Crystal record: Ti3V2Ge3 (P63/mcm)

The starting structure is that of Ti3V2Si3 (P6_3/mcm), with Si replaced by Ge.

How was it computed?
VASP relaxed the cell in r2SCAN, with PBE PAW potentials (Ti_sv, V_sv, Ge_d), a 500 eV cutoff, Gaussian smearing of 0.1 eV. That geometry also served for PBE+D2 (Quantum ESPRESSO). A copy was also relaxed with PBE (VASP) and the machine-learned potential MACE-MPA-0.

Computing times, on virtual CPUs of a shared server
Method | k-points | One run
r2SCAN (VASP) | 5×5×6 | not given
r2SCAN (GPAW) | 5×5×6 | 20 min on 8 CPUs
PBE (VASP) | 5×5×6 | not given
PBE+D2 (Quantum ESPRESSO) | 5×5×6 | not given
SCAN (VASP) | 5×5×6 | not given
MACE-MPA-0 | n/a | under 1 s on 1 CPU
One run is the wall time to compute the 16-atom cell from scratch, at fixed geometry with those k-points, plus any analysis of its bands, orbitals and charges, which differs between methods.

The density of states is a broadened average over interpolated bands, and can be 20% or more from the value at the Fermi level itself. The k-mesh alone can make changes of about 3% in the density of states, so its trend here is hardly resolved.

Where are the atoms?
data_Ti3V2Ge3
_symmetry_space_group_name_H-M 'P63/mcm'
_symmetry_Int_Tables_number 193
_cell_length_a 7.43
_cell_length_b 7.43
_cell_length_c 5.032
_cell_angle_alpha 90
_cell_angle_beta 90
_cell_angle_gamma 120
loop_
_atom_site_label
_atom_site_fract_x
_atom_site_fract_y
_atom_site_fract_z
Ti1 0 0.2494 0.75
V1 0.3333 0.6667 0
Ge1 0 0.3938 0.25

What does the calculation predict?
Formation energy (eV/atom): r2SCAN gives −0.673, PBE gives −0.611, MACE-MPA-0 gives −0.606
Volume per atom (Å³): r2SCAN gives 15.03, PBE gives 15.25, MACE-MPA-0 gives 15.19
Bulk modulus (GPa): MACE-MPA-0 gives 160
Density of states within 0.4 eV of E_F (states/eV per atom): r2SCAN gives 0.67, PBE gives 0.76, PBE+D2 gives 0.75

It has no band gap in r2SCAN, and the states at the Fermi level are mainly Ti d and V d.

What is known of its stability?
At 0 K, MACE-MPA-0 finds no imaginary vibration in a supercell of 32 atoms.